Relaxed structures: Pb6SnTe7

In Pb6SnTe7, one Te atom in 14 (next to 5 Pb and 1 Sn) was replaced by P, Cl or Bi. All runs used one cell of 28 atoms, in which the atoms and the lattice relaxed.

Pb6SnTe7 (R-3), relaxed in r2SCAN (our DFT code):
{"group": "R-3", "cell": {"a": 12.184, "c": 11.344}, "sites": [["Pb", "18f", 0.0473, 0.2389, 0.1659], ["Sn", "3b", 0, 0, 0.5], ["Te", "3a", 0, 0, 0], ["Te", "18f", 0.0463, 0.2341, 0.6649]]}

Pb6SnTe7 (R-3), relaxed in LDA (CP2K):
{"group": "R-3", "cell": {"a": 11.858, "c": 11.064}, "sites": [["Pb", "18f", 0.0471, 0.2389, 0.1655], ["Sn", "3b", 0, 0, 0.5], ["Te", "3a", 0, 0, 0], ["Te", "18f", 0.0465, 0.2348, 0.6654]]}

P substituting for Te (next to 5 Pb and 1 Sn) in Pb6SnTe7 (R-3), 1 in 14, relaxed in r2SCAN (our DFT code):
28
Lattice="0.0117 6.9562 7.505 6.0309 3.4773 -7.4948 -6.075 3.4893 -7.5248" pbc="T T T"
Sn 0.255 6.751 -9.163
P 1.639 5.052 -7.583
Te -2.609 6.492 -7.559
Te 0.793 9.394 -7.588
Pb -0.623 4.567 -5.756
Pb 2.581 7.241 -5.7
Pb 3.369 3.032 -5.62
Pb -5.152 5.934 -5.633
Pb -1.703 9.001 -5.574
Pb 1.743 11.908 -5.636
Te 0.763 2.441 -3.801
Te -3.525 3.951 -3.769
Te 4.293 5.439 -3.781
Te -0.024 7.005 -3.781
Te -4.437 8.508 -3.844
Te 3.43 9.929 -3.835
Te -0.926 11.526 -3.787
Pb 1.751 4.958 -1.883
Pb -2.538 6.465 -1.902
Pb 5.152 7.894 -1.852
Pb -3.465 10.962 -1.857
Pb -1.938 1.938 -1.699
Pb 0.96 9.701 -1.691
Te -0.893 4.521 -0.023
Te 2.488 7.449 -0.001
Te -1.738 8.947 -0.04
Te 5.986 10.421 -0.028
Sn -0.027 6.963 1.948

P substituting for Te (next to 5 Pb and 1 Sn) in Pb6SnTe7 (R-3), 1 in 14, relaxed in PBEsol (our DFT code):
28
Lattice="-0.0028 6.8644 7.3946 5.9459 3.4306 -7.3954 -5.9535 3.4382 -7.398" pbc="T T T"
Sn 0.218 6.686 -9.077
P 1.644 4.956 -7.441
Te -2.493 6.419 -7.414
Te 0.851 9.256 -7.425
Pb 3.197 3.093 -5.695
Pb -0.645 4.506 -5.662
Pb -5.07 5.862 -5.559
Pb 2.54 7.115 -5.641
Pb 1.689 11.743 -5.566
Pb -1.683 8.896 -5.497
Te 3.409 9.77 -3.754
Te 0.774 2.395 -3.697
Te -3.396 3.898 -3.696
Te 4.315 5.296 -3.663
Te 0.032 6.932 -3.668
Te -4.307 8.376 -3.725
Te -0.881 11.402 -3.697
Pb 1.702 4.888 -1.894
Pb -2.532 6.388 -1.899
Pb 5.044 7.784 -1.854
Pb -3.415 10.825 -1.845
Pb -1.913 1.903 -1.706
Pb 0.891 9.564 -1.749
Te -0.838 4.454 0.02
Te 2.471 7.334 0.028
Te -1.669 8.813 0.025
Te 5.922 10.27 -0.003
Sn -0.053 6.872 1.869

P substituting for Te (next to 5 Pb and 1 Sn) in Pb6SnTe7 (R-3), 1 in 14, relaxed in LDA (CP2K):
28
Lattice="0 6.7799 7.3015 5.8721 3.3891 -7.3008 -5.8805 3.3939 -7.3053" pbc="T T T"
Sn 0.225 6.605 -8.957
P 1.63 4.89 -7.345
Te -2.483 6.331 -7.325
Te 0.837 9.162 -7.339
Pb 3.166 3.036 -5.595
Pb -0.632 4.456 -5.577
Pb 2.516 7.024 -5.562
Pb -4.997 5.778 -5.478
Pb 1.673 11.602 -5.479
Pb -1.657 8.782 -5.426
Te 0.767 2.384 -3.657
Te -3.342 3.856 -3.667
Te -4.248 8.266 -3.687
Te 3.351 9.652 -3.71
Te -0.873 11.243 -3.668
Te 4.238 5.255 -3.636
Te 0.027 6.841 -3.636
Pb 1.684 4.827 -1.859
Pb -2.483 6.309 -1.86
Pb 4.995 7.686 -1.82
Pb -3.374 10.688 -1.817
Pb -1.897 1.86 -1.671
Pb 0.882 9.452 -1.698
Te -0.835 4.39 0.004
Te 2.453 7.251 0.011
Te -1.664 8.715 0.003
Te 5.85 10.15 -0.014
Sn -0.051 6.777 1.854

Cl substituting for Te (next to 5 Pb and 1 Sn) in Pb6SnTe7 (R-3), 1 in 14, relaxed in r2SCAN (our DFT code):
28
Lattice="-0.0102 7.0196 7.5704 6.0758 3.5038 -7.5731 -6.0946 3.5265 -7.5778" pbc="T T T"
Sn -0.125 7.107 -9.506
Te -2.533 6.531 -7.608
Te 0.866 9.465 -7.598
Te -0.034 14.03 -7.573
Cl 1.857 4.909 -7.495
Pb 3.485 2.98 -5.662
Pb -0.93 4.515 -5.668
Pb -5.24 6.083 -5.708
Pb 2.559 7.578 -5.692
Pb -1.808 9.081 -5.672
Pb 1.68 12.053 -5.722
Te 3.497 9.963 -3.858
Te 0.814 2.429 -3.763
Te -3.417 4.011 -3.833
Te -4.375 8.543 -3.802
Te -0.891 11.586 -3.797
Te 4.426 5.42 -3.724
Te 0.033 7.08 -3.741
Pb -1.742 2.064 -1.911
Pb 1.684 5.027 -1.887
Pb -2.68 6.565 -1.928
Pb 5.16 8.051 -1.884
Pb 0.848 9.526 -1.916
Pb -3.52 11.053 -1.893
Te -0.861 4.513 0.01
Te 2.559 7.507 0.02
Te -1.68 9.003 0.029
Sn -0.053 7.051 1.866

Cl substituting for Te (next to 5 Pb and 1 Sn) in Pb6SnTe7 (R-3), 1 in 14, relaxed in PBEsol (our DFT code):
28
Lattice="-0.0032 6.9079 7.4756 5.9814 3.4575 -7.4816 -5.9847 3.4632 -7.4817" pbc="T T T"
Sn -0.052 6.972 -9.407
Te 5.957 3.457 -7.479
Te -2.49 6.44 -7.507
Te 0.853 9.323 -7.51
Cl 1.738 4.905 -7.446
Pb -5.102 5.962 -5.65
Pb 1.699 11.839 -5.653
Pb 3.411 2.944 -5.598
Pb -0.881 4.44 -5.577
Pb 2.56 7.417 -5.613
Pb -1.733 8.92 -5.602
Te -3.398 3.953 -3.772
Te -4.314 8.428 -3.765
Te 3.437 9.825 -3.811
Te -0.877 11.43 -3.757
Te 0.787 2.406 -3.716
Te 4.342 5.365 -3.693
Te 0.026 6.977 -3.7
Pb -1.715 1.994 -1.873
Pb 1.7 4.918 -1.873
Pb -2.59 6.449 -1.886
Pb 0.865 9.393 -1.886
Pb 5.111 7.899 -1.848
Pb -3.418 10.848 -1.844
Te -0.86 4.467 0.008
Te 2.505 7.402 0.019
Te -1.66 8.877 0.019
Sn -0.01 6.896 1.855

Cl substituting for Te (next to 5 Pb and 1 Sn) in Pb6SnTe7 (R-3), 1 in 14, relaxed in LDA (CP2K):
28
Lattice="-0.0045 6.819 7.3908 5.9046 3.4069 -7.3921 -5.9093 3.4148 -7.3923" pbc="T T T"
Sn -0.04 6.849 -9.268
Cl 1.724 4.847 -7.365
Te -2.462 6.342 -7.407
Te 0.857 9.2 -7.409
Pb -5.06 5.878 -5.575
Pb 1.66 11.688 -5.583
Pb 3.365 2.916 -5.533
Pb -0.862 4.385 -5.525
Pb 2.513 7.31 -5.543
Pb -1.724 8.796 -5.538
Te 3.389 9.679 -3.761
Te 0.784 2.38 -3.66
Te -3.323 3.9 -3.735
Te -4.242 8.302 -3.711
Te -0.872 11.269 -3.721
Te 4.295 5.283 -3.638
Te 0.033 6.885 -3.646
Pb -1.704 1.973 -1.857
Pb -2.568 6.363 -1.864
Pb 0.842 9.268 -1.859
Pb 1.667 4.863 -1.845
Pb 5.033 7.794 -1.829
Pb -3.394 10.709 -1.825
Te -0.842 4.389 0.01
Te 2.491 7.308 0.019
Te -1.64 8.765 0.018
Te 5.882 10.22 0
Sn -0.024 6.814 1.835

Bi substituting for Te (next to 5 Pb and 1 Sn) in Pb6SnTe7 (R-3), 1 in 14, relaxed in r2SCAN (our DFT code) (doubtful: the cells may differ in a second way, such as a distortion that only some of them made, so their differences needn't come from the stated change):
28
Lattice="-0.0978 7.1514 7.59 6.1408 3.4398 -7.5424 -6.0866 3.5212 -7.4611" pbc="T T T"
Sn 0.143 6.866 -9.486
Te 6.089 3.514 -7.488
Bi 1.703 5.068 -7.537
Te -2.655 6.611 -7.413
Te 0.811 9.584 -7.409
Pb 3.502 2.941 -5.681
Pb -0.771 4.468 -5.688
Pb -5.177 6.024 -5.64
Pb 2.664 7.371 -5.648
Pb -1.708 9.003 -5.637
Pb 1.751 12.007 -5.649
Te 0.868 2.55 -3.726
Te 3.434 10.156 -3.66
Te -3.623 4.099 -3.615
Te 4.35 5.518 -3.639
Te -0.09 7.113 -3.644
Te -4.49 8.706 -3.628
Te -0.97 11.736 -3.584
Pb -1.729 1.942 -1.926
Pb 1.744 4.964 -1.918
Pb 5.253 7.983 -1.877
Pb 0.92 9.583 -1.859
Pb -2.609 6.556 -1.848
Pb -3.53 11.087 -1.772
Te -1.846 9.157 0.145
Te -0.933 4.701 0.153
Te 2.467 7.624 0.161
Sn -0.013 7.028 1.887

Bi substituting for Te (next to 5 Pb and 1 Sn) in Pb6SnTe7 (R-3), 1 in 14, relaxed in PBEsol (our DFT code):
28
Lattice="0.0047 6.9184 7.4614 5.9871 3.463 -7.4612 -5.9795 3.4532 -7.4596" pbc="T T T"
Sn 0.055 6.889 -9.319
Te -5.973 3.455 -7.454
Bi 1.658 4.984 -7.489
Te -2.514 6.447 -7.492
Te 0.848 9.335 -7.48
Pb 3.367 3.001 -5.635
Pb -0.824 4.451 -5.579
Pb -5.095 5.942 -5.627
Pb 2.596 7.339 -5.576
Pb -1.7 8.919 -5.57
Pb 1.724 11.835 -5.622
Te 0.87 2.411 -3.757
Te -4.312 8.432 -3.751
Te 3.489 9.917 -3.751
Te -3.499 3.93 -3.703
Te 4.332 5.41 -3.699
Te -0.012 6.907 -3.731
Te -0.842 11.409 -3.71
Pb 1.712 4.922 -1.89
Pb -2.574 6.434 -1.885
Pb 0.894 9.45 -1.877
Pb -1.748 1.975 -1.83
Pb 5.117 7.896 -1.834
Pb -3.391 10.868 -1.833
Te -0.838 4.512 0.022
Te 2.52 7.385 0.02
Te -1.669 8.846 0.026
Sn -0.003 6.921 1.865

Bi substituting for Te (next to 5 Pb and 1 Sn) in Pb6SnTe7 (R-3), 1 in 14, relaxed in LDA (CP2K) (doubtful: the cells may differ in a second way, such as a distortion that only some of them made, so their differences needn't come from the stated change):
28
Lattice="-0.0613 6.9138 7.3725 5.9693 3.3769 -7.3474 -5.919 3.4183 -7.2878" pbc="T T T"
Sn 0.126 6.733 -9.206
Te 5.935 3.424 -7.277
Bi 1.667 4.91 -7.33
Te -2.561 6.415 -7.248
Te 0.811 9.299 -7.242
Pb 3.407 2.903 -5.567
Pb -0.76 4.375 -5.556
Pb -5.021 5.857 -5.521
Pb 2.598 7.185 -5.531
Pb -1.655 8.79 -5.508
Pb 1.719 11.686 -5.53
Te 0.838 2.453 -3.627
Te 4.242 5.379 -3.564
Te -0.064 6.899 -3.566
Te -4.33 8.411 -3.552
Te 3.379 9.846 -3.591
Te -3.487 3.952 -3.542
Te -0.911 11.35 -3.522
Pb -1.688 1.902 -1.87
Pb 1.702 4.844 -1.895
Pb 0.907 9.329 -1.86
Pb -2.528 6.363 -1.848
Pb 5.11 7.783 -1.842
Pb -3.398 10.767 -1.786
Te -0.887 4.514 0.124
Te 2.438 7.38 0.122
Te -1.762 8.856 0.128
Sn -0.007 6.844 1.813
